Relaxed structures: MgCdSeTe

Hydrostatic pressure was applied to MgCdSeTe. The atoms and the lattice relaxed at each pressure.

MgCdSeTe (R3m), relaxed in WC (GPAW):
{"group": "R3m", "cell": {"a": 4.406, "c": 21.489}, "sites": [["Cd", "3a", 0, 0, 0.5129], ["Mg", "3a", 0, 0, 0.9996], ["Se", "3a", 0, 0, 0.6356], ["Te", "3a", 0, 0, 0.1297]]}

MgCdSeTe (R3m), relaxed in MS0 (VASP):
{"group": "R3m", "cell": {"a": 4.424, "c": 21.711}, "sites": [["Cd", "3a", 0, 0, 0.5125], ["Mg", "3a", 0, 0, 0.0002], ["Se", "3a", 0, 0, 0.6355], ["Te", "3a", 0, 0, 0.1297]]}

MgCdSeTe (R3m), at 1 GPa, relaxed in r2SCAN (VASP):
{"group": "R3m", "cell": {"a": 4.395, "c": 21.583}, "sites": [["Cd", "3a", 0, 0, 0.5135], ["Mg", "3a", 0, 0, 0.9997], ["Se", "3a", 0, 0, 0.6361], ["Te", "3a", 0, 0, 0.1285]]}

MgCdSeTe (R3m), at 1 GPa, relaxed in PBEsol (Quantum ESPRESSO):
{"group": "R3m", "cell": {"a": 4.384, "c": 21.357}, "sites": [["Cd", "3a", 0, 0, 0.4866], ["Mg", "3a", 0, 0, 0.0008], ["Se", "3a", 0, 0, 0.3638], ["Te", "3a", 0, 0, 0.871]]}

MgCdSeTe (R3m), at 1 GPa, relaxed in WC (GPAW):
{"group": "R3m", "cell": {"a": 4.376, "c": 21.304}, "sites": [["Cd", "3a", 0, 0, 0.4869], ["Mg", "3a", 0, 0, 0.0008], ["Se", "3a", 0, 0, 0.3639], ["Te", "3a", 0, 0, 0.8706]]}

MgCdSeTe (R3m), at 1 GPa, relaxed in MS0 (VASP):
{"group": "R3m", "cell": {"a": 4.392, "c": 21.538}, "sites": [["Cd", "3a", 0, 0, 0.4873], ["Mg", "3a", 0, 0, 0.0001], ["Se", "3a", 0, 0, 0.3642], ["Te", "3a", 0, 0, 0.8706]]}

MgCdSeTe (R3m), at 2 GPa, relaxed in r2SCAN (VASP):
{"group": "R3m", "cell": {"a": 4.366, "c": 21.429}, "sites": [["Cd", "3a", 0, 0, 0.5136], ["Mg", "3a", 0, 0, 0.9994], ["Se", "3a", 0, 0, 0.6365], ["Te", "3a", 0, 0, 0.1283]]}

MgCdSeTe (R3m), at 2 GPa, relaxed in PBEsol (Quantum ESPRESSO):
{"group": "R3m", "cell": {"a": 4.357, "c": 21.183}, "sites": [["Cd", "3a", 0, 0, 0.5135], ["Mg", "3a", 0, 0, 0.9988], ["Se", "3a", 0, 0, 0.6367], ["Te", "3a", 0, 0, 0.1288]]}

MgCdSeTe (R3m), at 2 GPa, relaxed in WC (GPAW):
{"group": "R3m", "cell": {"a": 4.349, "c": 21.134}, "sites": [["Cd", "3a", 0, 0, 0.5132], ["Mg", "3a", 0, 0, 0.9989], ["Se", "3a", 0, 0, 0.6365], ["Te", "3a", 0, 0, 0.1292]]}

MgCdSeTe (R3m), at 2 GPa, relaxed in MS0 (VASP):
{"group": "R3m", "cell": {"a": 4.364, "c": 21.377}, "sites": [["Cd", "3a", 0, 0, 0.5129], ["Mg", "3a", 0, 0, 0.9996], ["Se", "3a", 0, 0, 0.6361], ["Te", "3a", 0, 0, 0.1292]]}

MgCdSeTe (R3m), at 3 GPa, relaxed in r2SCAN (VASP):
{"group": "R3m", "cell": {"a": 4.34, "c": 21.285}, "sites": [["Cd", "3a", 0, 0, 0.4862], ["Mg", "3a", 0, 0, 0.0008], ["Se", "3a", 0, 0, 0.3632], ["Te", "3a", 0, 0, 0.872]]}

MgCdSeTe (R3m), at 3 GPa, relaxed in PBEsol (Quantum ESPRESSO):
{"group": "R3m", "cell": {"a": 4.332, "c": 21.015}, "sites": [["Cd", "3a", 0, 0, 0.4863], ["Mg", "3a", 0, 0, 0.0016], ["Se", "3a", 0, 0, 0.3628], ["Te", "3a", 0, 0, 0.8715]]}

MgCdSeTe (R3m), at 3 GPa, relaxed in WC (GPAW):
{"group": "R3m", "cell": {"a": 4.325, "c": 20.966}, "sites": [["Cd", "3a", 0, 0, 0.5133], ["Mg", "3a", 0, 0, 0.9985], ["Se", "3a", 0, 0, 0.637], ["Te", "3a", 0, 0, 0.129]]}

MgCdSeTe (R3m), at 3 GPa, relaxed in MS0 (VASP):
{"group": "R3m", "cell": {"a": 4.338, "c": 21.229}, "sites": [["Cd", "3a", 0, 0, 0.5131], ["Mg", "3a", 0, 0, 0.9994], ["Se", "3a", 0, 0, 0.6364], ["Te", "3a", 0, 0, 0.129]]}

MgCdSeTe (R3m), at 4 GPa, relaxed in r2SCAN (VASP):
{"group": "R3m", "cell": {"a": 4.316, "c": 21.148}, "sites": [["Cd", "3a", 0, 0, 0.486], ["Mg", "3a", 0, 0, 0.0011], ["Se", "3a", 0, 0, 0.3629], ["Te", "3a", 0, 0, 0.8722]]}

MgCdSeTe (R3m), at 4 GPa, relaxed in PBEsol (Quantum ESPRESSO):
{"group": "R3m", "cell": {"a": 4.311, "c": 20.845}, "sites": [["Cd", "3a", 0, 0, 0.4862], ["Mg", "3a", 0, 0, 0.0021], ["Se", "3a", 0, 0, 0.3622], ["Te", "3a", 0, 0, 0.8717]]}

MgCdSeTe (R3m), at 4 GPa, relaxed in WC (GPAW):
{"group": "R3m", "cell": {"a": 4.305, "c": 20.788}, "sites": [["Cd", "3a", 0, 0, 0.4865], ["Mg", "3a", 0, 0, 0.002], ["Se", "3a", 0, 0, 0.3624], ["Te", "3a", 0, 0, 0.8712]]}

MgCdSeTe (R3m), at 4 GPa, relaxed in MS0 (VASP):
{"group": "R3m", "cell": {"a": 4.314, "c": 21.088}, "sites": [["Cd", "3a", 0, 0, 0.5133], ["Mg", "3a", 0, 0, 0.9991], ["Se", "3a", 0, 0, 0.6367], ["Te", "3a", 0, 0, 0.1288]]}
